Crystal record: BaMnPBi (I4/mmm)

The starting structure is that of SrMnBi2 (I4/mmm), with Sr replaced by Ba and half of the Bi replaced by P in one ordered arrangement.

We optimised the atoms and lattice with plane-wave PBE in VASP, keeping the symmetry. For comparison we relaxed it with the machine-learned potential MACE-MPA-0.

Computing times, on virtual CPUs of a shared server
Method | k-points | One run
PBE (VASP) | 9×9×9 | 5 min on 16 CPUs
MACE-MPA-0 | n/a | under 1 s on 1 CPU
One run is the wall time to compute the 8-atom cell from scratch, at fixed geometry with those k-points, plus any analysis of its bands, orbitals and charges, which differs between methods.

The density of states is a broadened average over interpolated bands, and can be 20% or more from the value at the Fermi level itself. The formation energy's elemental references include antiferromagnetic fcc Mn and orthorhombic P. Bulk BaMnPBi was computed with parallel spins. At its relaxed geometry under PBE, one antiparallel start ends about 295 meV per magnetic atom lower, so the moment, gap and stability given are not the ground state's.

Property | Method and value
Formation energy (eV/atom) | PBE gives −0.541, MACE-MPA-0 gives −0.539
Spin moment per atom (μB) | PBE gives 0.93
Volume per atom (Å³) | PBE gives 27.83, MACE-MPA-0 gives 27.07
Bulk modulus (GPa) | MACE-MPA-0 gives 32
Density of states at E_F (states/eV per atom) | PBE gives 0.67

It has no band gap in PBE.

At 0 K, MACE-MPA-0 finds a vibration that is very soft or unstable.

{"space_group": "I4/mmm (No. 139)", "abc_angstrom": [4.391, 4.391, 23.102], "angles": [90, 90, 90], "sites": [["P", "4e", 0, 0, 0.2974], ["Mn", "4d", 0, 0.5, 0.25], ["Ba", "4e", 0, 0, 0.1294], ["Bi", "4c", 0, 0.5, 0]]}